Computed properties of Cs2TiF2Br4 (C2/m)

This crystal was modelled from Cs2SnF2Br4 (C2/m) by replacing Sn by Ti.

How was it computed?
Structure relaxed by HSE06 in the program VASP. Also run on that structure: SCAN+rVV10 (VASP). Relaxed separately: r2SCAN (VASP) and the machine-learned potential SevenNet-0+D3(BJ).

Computing times, on virtual CPUs of a shared Intel Xeon server
Method | k-points | One run
HSE06 (VASP) | 2×2×2 | 5.3 min on 4 CPUs
r2SCAN (VASP) | 4×4×4 | 4 min on 6 CPUs
SCAN+rVV10 (VASP) | 4×4×4 | 8.1 min on 6 CPUs
B3PW91 (VASP) | 2×2×2 | 1.8 min on 8 CPUs
HSE06+BSE (VASP) | 4×4×4 | 44 min on 16 CPUs
SevenNet-0+D3(BJ) | n/a | under 1 s on 1 CPU
One run is the wall time to compute the 9-atom cell from scratch, at fixed geometry with those k-points, plus any analysis of its bands, orbitals and charges, which differs between methods. Semilocal runs correct the energies, forces and stresses of HSE06 (VASP) for a coarse k-mesh, and a single run's time leaves them out. The time of a method with +BSE in its name includes its semilocal bands and screening, but not the run whose gap it borrows.

The formation energy's elemental references include the Br2 molecule. SCAN+rVV10 is the meta-GGA SCAN with nonlocal correlation for dispersion forces. SCAN+rVV10 typically makes a semiconductor's gap 0.8 eV too narrow. The HSE06 k-mesh is coarse, which can put its gap about 0.05 eV off.

Where are the atoms?
The crystal is monoclinic (C2/m). Its primitive cell in fractional coordinates:
a, b, c = 7.594, 7.594, 7.655 Å; α, β, γ = 121.36°, 121.36°, 61.44°
F 0.1724 0.1724 0.224
F 0.8276 0.8276 0.776
Br 0.7973 0.26 0.7982
Br 0.2027 0.74 0.2018
Br 0.74 0.2027 0.2018
Br 0.26 0.7973 0.7982
Ti 0 0 0
Cs 0.2498 0.2498 0.7072
Cs 0.7502 0.7502 0.2928

Ti has 4 Br at 2.54 and 2 F at 1.83 Å.

What does the calculation predict?
Band gap (eV): HSE06 gives 2.87, r2SCAN gives 1.85, SCAN+rVV10 gives 1.95
Formation energy (eV/atom): HSE06 gives −2.295, r2SCAN gives −2.428, SevenNet-0+D3(BJ) gives −2.269
Volume per atom (Å³): HSE06 gives 34.29, r2SCAN gives 32.76, SevenNet-0+D3(BJ) gives 32.23

In HSE06 the gap is nearly direct; the valence edge is mainly Br p; the conduction edge is mainly Ti d. Excitons were added by the Bethe-Salpeter equation (HSE06+BSE, in VASP), on r2SCAN bands moved rigidly to the gap of HSE06. In tests, such excitons' binding energies lay 10 to 90% above those of published calculations. The ions are held still. In a polar crystal their screening weakens the real binding, at times severalfold if it is well under 1 eV. HSE06's gap is often 1 to 3 eV too narrow in a wide-gap crystal, and about 1 eV in a thin film, which puts the excitons too low by as much, and an index up to 15% too high. In HSE06+BSE, the lowest direct exciton's binding energy is 1.85 eV and the lowest bright exciton's energy is 1.27 eV. The binding energy counts from the smallest direct gap, and that exciton is dark or weak.

What is known of its stability?
At 0 K, SevenNet-0+D3(BJ) finds a vibration that is very soft or unstable.